Monoclinic La2Zn2Cu from first principles

This crystal was modelled from La2Au2Cu (C2/m) by replacing Au by Zn.

Our DFT code relaxed the cell in r2SCAN, with our DFT code's soft PAW datasets, plane waves to 500 eV, Gaussian smearing of 0.1 eV. A copy was also relaxed with the hybrid HSE06 (our DFT code), PBEsol (our DFT code) and the machine-learned potential PET-MAD-S 1.6.

Computing times, on virtual CPUs of a shared AMD EPYC server
Method | k-points | One run
r2SCAN (our DFT code) | 8×8×3 | 98 s on 1 CPU
PBEsol (our DFT code) | 8×8×3 | 67 s on 1 CPU
r2SCAN+SOC (our DFT code) | 8×8×3 | 2.2 min on 2 CPUs
HSE06 (our DFT code) | 8×8×3 | 82 s on 8 CPUs
PET-MAD-S 1.6 | n/a | under 1 s on 1 CPU
One run is the wall time to compute the 10-atom cell from scratch, at fixed geometry with those k-points, plus any analysis of its bands, orbitals and charges, which differs between methods.

HSE06 tends to make a metal's bands too wide and its moments too large, so a GGA is often nearer to measurement. The density of states is a broadened average over interpolated bands, and can be 20% or more from the value at the Fermi level itself.

data_La2Zn2Cu
_symmetry_space_group_name_H-M 'C2/m'
_symmetry_Int_Tables_number 12
_cell_length_a 10.126
_cell_length_b 4.649
_cell_length_c 11.019
_cell_angle_alpha 90
_cell_angle_beta 116.69
_cell_angle_gamma 90
loop_
_atom_site_label
_atom_site_fract_x
_atom_site_fract_y
_atom_site_fract_z
Cu1 0.2732 0 0.6489
La1 0.0179 0 0.3383
La2 0.2114 0 0.1121
Zn1 0.3523 0 0.4409
Zn2 0.5124 0 0.1177

Property | r2SCAN | HSE06 | PBEsol | PET-MAD-S 1.6
Formation energy (eV/atom) | −0.293 | −0.290 | −0.247 | −0.316
Volume per atom (Å³) | 23.18 | 23.91 | 22.17 | 23.15
Bulk modulus (GPa) | n/a | n/a | n/a | 49
Density of states at E_F (states/eV per atom) | 0.72 | 0.60 | 0.80 | n/a
Highest phonon at Γ (cm⁻¹) | n/a | n/a | 199 | 177

It has no band gap in r2SCAN, and the states at the Fermi level are mainly La d. It has none in HSE06 either. r2SCAN in the program GPAW has no result, as it didn't converge within the allowed steps. PBEsol in the program GPAW has no result, as it didn't converge within the allowed steps.

At 0 K, PBEsol finds no imaginary vibration at the zone centre.